Relaxed structures: GeS2

One point defect at a time was put into a sheet of GeS2: Ge-on-S antisite; Ge vacancy. The perfect cell has 36 atoms. Its lattice was held, and the atoms relaxed.

A sheet of GeS2, relaxed in PBE (GPAW):
36
Lattice="-7.0227 10.5341 0 -7.0227 -10.5341 0 0 0 15.8543" pbc="T T F"
S -7.023 -8.778 6.499
S -7.023 -5.267 6.499
S -3.511 -5.267 6.499
S -10.534 -1.756 6.499
S -7.023 -1.756 6.499
S -3.511 -1.756 6.499
S -10.534 1.756 6.499
S -7.023 1.756 6.499
S -3.511 1.756 6.499
S -7.023 5.267 6.499
S -3.511 5.267 6.499
S -7.023 8.778 6.499
Ge -8.778 -5.267 7.927
Ge -5.267 -5.267 7.927
Ge -12.29 -1.756 7.927
Ge -8.778 -1.756 7.927
Ge -5.267 -1.756 7.927
Ge -1.756 -1.756 7.927
Ge -12.29 1.756 7.927
Ge -8.778 1.756 7.927
Ge -5.267 1.756 7.927
Ge -1.756 1.756 7.927
Ge -8.778 5.267 7.927
Ge -5.267 5.267 7.927
S -8.778 -7.023 9.356
S -5.267 -7.023 9.356
S -8.778 -3.511 9.356
S -5.267 -3.511 9.356
S -12.29 0 9.356
S -8.778 0 9.356
S -5.267 0 9.356
S -1.756 0 9.356
S -8.778 3.511 9.356
S -5.267 3.511 9.356
S -8.778 7.023 9.356
S -5.267 7.023 9.356

A neutral Ge-on-S antisite in a sheet of GeS2, 36-atom cell, relaxed in PBE (GPAW):
36
Lattice="-7.0227 10.5341 0 -7.0227 -10.5341 0 0 0 15.8543" pbc="T T F"
Ge -7.022 -9.313 6.125
S -7.022 -1.832 6.439
S -7.022 -5.57 6.48
S -10.529 -5.253 6.469
S -3.515 -5.253 6.469
S -10.566 -1.745 6.52
S -3.478 -1.745 6.52
S -10.478 1.762 6.521
S -7.022 1.804 6.469
S -3.567 1.762 6.521
S -7.022 5.463 6.467
S -7.022 9.283 6.625
Ge -8.787 -5.344 7.917
Ge -5.257 -5.344 7.917
Ge -8.759 -1.765 7.893
Ge -5.286 -1.765 7.893
Ge -12.292 1.701 7.909
Ge -1.753 1.701 7.909
Ge -8.749 1.775 7.906
Ge -5.296 1.775 7.906
Ge -8.783 5.299 7.892
Ge -5.261 5.299 7.892
Ge -12.202 -1.656 8.067
Ge -1.842 -1.656 8.067
S -8.754 -3.545 9.297
S -5.29 -3.545 9.297
S -8.726 -0.011 9.32
S -5.319 -0.011 9.32
S -8.747 3.555 9.326
S -5.297 3.555 9.326
S -8.823 -7.057 9.36
S -5.222 -7.057 9.36
S -8.756 7.042 9.356
S -5.289 7.042 9.356
S -12.154 0.038 9.498
S -1.89 0.038 9.498

A neutral Ge vacancy in a sheet of GeS2, 36-atom cell, spin-polarized, relaxed in PBE (GPAW):
35
Lattice="-7.0227 10.5341 0 -7.0227 -10.5341 0 0 0 15.8543" pbc="T T F"
S -7.093 -8.379 6.401
S -3.577 -1.705 6.438
S -10.491 1.362 6.401
S -10.561 5.201 6.406
S -6.984 5.223 6.438
S -7.023 8.85 6.406
S -6.988 -5.491 6.637
S -10.482 -5.175 6.564
S -7.102 -1.841 6.564
S -10.596 -1.526 6.637
S -7.009 1.686 6.564
S -3.552 1.831 6.564
Ge -1.77 -1.749 7.787
Ge -8.879 1.637 7.832
Ge -1.683 1.88 7.832
Ge -8.791 5.267 7.787
Ge -5.285 -1.755 7.939
Ge -5.276 5.272 7.939
Ge -5.139 -5.356 8.04
Ge -12.444 -1.661 8.04
Ge -5.281 1.759 7.988
Ge -8.779 -5.277 8.053
Ge -8.805 -1.74 8.053
S -1.554 0.022 9.234
S -9.007 3.495 9.234
S -8.792 7.026 9.215
S -5.237 -3.497 9.338
S -5.324 7.014 9.338
S -8.76 -7.035 9.446
S -8.824 0.019 9.446
S -5.187 -0.02 9.393
S -5.374 3.537 9.393
S -4.856 -6.949 9.491
S -8.792 -3.508 9.454
S -12.728 -0.068 9.491
